Relaxed structures: ZrTiS3Se

In ZrTiS3Se, one S atom in 12 (site 2 of 3) was replaced by P, Cl or As. All runs used one cell of 24 atoms, in which the atoms and the lattice relaxed.

ZrTiS3Se (P3m1), relaxed in LDA (CP2K):
{"group": "P3m1", "cell": {"a": 3.483, "c": 11.251}, "sites": [["S", "1b", "1/3", "2/3", 0.1405], ["S", "1b", "1/3", "2/3", 0.6174], ["S", "1c", "2/3", "1/3", 0.3776], ["Se", "1c", "2/3", "1/3", 0.8578], ["Ti", "1a", 0, 0, 0.4973], ["Zr", "1a", 0, 0, 0.0094]]}

P substituting for S (site 2 of 3) in ZrTiS3Se (P3m1), 1 in 12, relaxed in r2SCAN+D3(BJ) (VASP):
{"group": "P3m1", "cell": {"a": 7.128, "c": 11.586}, "sites": [["P", "1a", 0, 0, 0.859], ["S", "1a", 0, 0, 0.3875], ["S", "1c", "2/3", "1/3", 0.6184], ["S", "3d", 0.0011, 0.5006, 0.3882], ["S", "3d", 0.0014, 0.5007, 0.8637], ["S", "3d", 0.1657, 0.3314, 0.6193], ["Se", "1c", "2/3", "1/3", 0.1377], ["Se", "3d", 0.1672, 0.3345, 0.1375], ["Ti", "1b", "1/3", "2/3", 0.5063], ["Ti", "3d", 0.334, 0.167, 0.5026], ["Zr", "1b", "1/3", "2/3", 0.9895], ["Zr", "3d", 0.3305, 0.1652, 0.9893]]}

P substituting for S (site 2 of 3) in ZrTiS3Se (P3m1), 1 in 12, relaxed in rev-vdW-DF2 (VASP):
{"group": "P3m1", "cell": {"a": 7.093, "c": 11.533}, "sites": [["P", "1a", 0, 0, 0.8555], ["S", "1a", 0, 0, 0.385], ["S", "1c", "2/3", "1/3", 0.6206], ["S", "3d", 0.0014, 0.5007, 0.8611], ["S", "3d", 0.0016, 0.5008, 0.386], ["S", "3d", 0.1653, 0.3306, 0.6218], ["Se", "1c", "2/3", "1/3", 0.1406], ["Se", "3d", 0.1671, 0.3343, 0.1404], ["Ti", "1b", "1/3", "2/3", 0.5068], ["Ti", "3d", 0.3341, 0.1671, 0.5024], ["Zr", "1b", "1/3", "2/3", 0.9892], ["Zr", "3d", 0.3309, 0.1655, 0.9891]]}

P substituting for S (site 2 of 3) in ZrTiS3Se (P3m1), 1 in 12, relaxed in LDA (CP2K):
{"group": "P3m1", "cell": {"a": 6.949, "c": 11.202}, "sites": [["P", "1a", 0, 0, 0.8507], ["S", "1a", 0, 0, 0.3823], ["S", "1c", "2/3", "1/3", 0.6235], ["S", "3d", 0.0013, 0.5007, 0.8575], ["S", "3d", 0.0021, 0.5011, 0.3836], ["S", "3d", 0.1648, 0.3296, 0.6252], ["Se", "1c", "2/3", "1/3", 0.1434], ["Se", "3d", 0.167, 0.334, 0.1434], ["Ti", "1b", "1/3", "2/3", 0.5072], ["Ti", "3d", 0.3339, 0.167, 0.5027], ["Zr", "1b", "1/3", "2/3", 0.9889], ["Zr", "3d", 0.3317, 0.1658, 0.9889]]}

Cl substituting for S (site 2 of 3) in ZrTiS3Se (P3m1), 1 in 12, relaxed in r2SCAN+D3(BJ) (VASP):
{"group": "P3m1", "cell": {"a": 7.122, "c": 11.715}, "sites": [["Cl", "1a", 0, 0, 0.8594], ["S", "1a", 0, 0, 0.3867], ["S", "1c", "2/3", "1/3", 0.6161], ["S", "3d", 0.1669, 0.3338, 0.6161], ["S", "3d", 0.5, 0, 0.3864], ["S", "3d", 0.5011, 0.0022, 0.8668], ["Se", "1c", "2/3", "1/3", 0.1395], ["Se", "3d", 0.1656, 0.3312, 0.1356], ["Ti", "1b", "1/3", "2/3", 0.5008], ["Ti", "3d", 0.3332, 0.1666, 0.5015], ["Zr", "1b", "1/3", "2/3", 0.9921], ["Zr", "3d", 0.3412, 0.1706, 0.9954]]}

Cl substituting for S (site 2 of 3) in ZrTiS3Se (P3m1), 1 in 12, relaxed in rev-vdW-DF2 (VASP):
{"group": "P3m1", "cell": {"a": 7.089, "c": 11.665}, "sites": [["Cl", "1a", 0, 0, 0.8577], ["S", "1a", 0, 0, 0.3842], ["S", "1c", "2/3", "1/3", 0.6179], ["S", "3d", 0.1671, 0.3342, 0.6177], ["S", "3d", 0.5002, 0.0003, 0.3837], ["S", "3d", 0.5011, 0.0022, 0.8646], ["Se", "1c", "2/3", "1/3", 0.1425], ["Se", "3d", 0.1657, 0.3315, 0.139], ["Ti", "1b", "1/3", "2/3", 0.4999], ["Ti", "3d", 0.333, 0.1665, 0.5014], ["Zr", "1b", "1/3", "2/3", 0.9922], ["Zr", "3d", 0.3408, 0.1704, 0.9955]]}

Cl substituting for S (site 2 of 3) in ZrTiS3Se (P3m1), 1 in 12, relaxed in LDA (CP2K):
{"group": "P3m1", "cell": {"a": 6.949, "c": 11.32}, "sites": [["Cl", "1a", 0, 0, 0.8544], ["S", "1a", 0, 0, 0.3821], ["S", "1c", "2/3", "1/3", 0.6212], ["S", "3d", 0.1674, 0.3348, 0.6208], ["S", "3d", 0.5003, 0.0006, 0.3815], ["S", "3d", 0.501, 0.002, 0.8608], ["Se", "1c", "2/3", "1/3", 0.1448], ["Se", "3d", 0.1657, 0.3315, 0.1419], ["Ti", "1b", "1/3", "2/3", 0.5002], ["Ti", "3d", 0.3328, 0.1664, 0.502], ["Zr", "1b", "1/3", "2/3", 0.9916], ["Zr", "3d", 0.3402, 0.1701, 0.9948]]}

As substituting for S (site 2 of 3) in ZrTiS3Se (P3m1), 1 in 12, relaxed in r2SCAN+D3(BJ) (VASP):
{"group": "P3m1", "cell": {"a": 7.134, "c": 11.62}, "sites": [["As", "1a", 0, 0, 0.8485], ["S", "1a", 0, 0, 0.3874], ["S", "1c", "2/3", "1/3", 0.6176], ["S", "3d", 0.0008, 0.5004, 0.8653], ["S", "3d", 0.0018, 0.5009, 0.3883], ["S", "3d", 0.1653, 0.3306, 0.6186], ["Se", "1c", "2/3", "1/3", 0.139], ["Se", "3d", 0.1671, 0.3343, 0.1376], ["Ti", "1b", "1/3", "2/3", 0.5082], ["Ti", "3d", 0.3351, 0.1675, 0.5013], ["Zr", "1b", "1/3", "2/3", 0.9899], ["Zr", "3d", 0.3333, 0.1666, 0.992]]}

As substituting for S (site 2 of 3) in ZrTiS3Se (P3m1), 1 in 12, relaxed in rev-vdW-DF2 (VASP):
{"group": "P3m1", "cell": {"a": 7.097, "c": 11.565}, "sites": [["As", "1a", 0, 0, 0.844], ["S", "1a", 0, 0, 0.3849], ["S", "1c", "2/3", "1/3", 0.6199], ["S", "3d", 0.0006, 0.5003, 0.8626], ["S", "3d", 0.0027, 0.5014, 0.3861], ["S", "3d", 0.1646, 0.3292, 0.6212], ["Se", "1c", "2/3", "1/3", 0.142], ["Se", "3d", 0.167, 0.3341, 0.1406], ["Ti", "1b", "1/3", "2/3", 0.5101], ["Ti", "3d", 0.3358, 0.1679, 0.5007], ["Zr", "1b", "1/3", "2/3", 0.9896], ["Zr", "3d", 0.3338, 0.1669, 0.992]]}

As substituting for S (site 2 of 3) in ZrTiS3Se (P3m1), 1 in 12, relaxed in LDA (CP2K):
{"group": "P3m1", "cell": {"a": 6.95, "c": 11.238}, "sites": [["As", "1a", 0, 0, 0.8392], ["S", "1a", 0, 0, 0.3821], ["S", "1c", "2/3", "1/3", 0.6227], ["S", "3d", 0.0005, 0.5002, 0.8589], ["S", "3d", 0.0034, 0.5017, 0.3839], ["S", "3d", 0.1639, 0.3278, 0.6248], ["Se", "1c", "2/3", "1/3", 0.1447], ["Se", "3d", 0.1669, 0.3339, 0.1436], ["Ti", "1b", "1/3", "2/3", 0.5093], ["Ti", "3d", 0.3349, 0.1675, 0.5014], ["Zr", "1b", "1/3", "2/3", 0.9893], ["Zr", "3d", 0.3344, 0.1672, 0.9917]]}
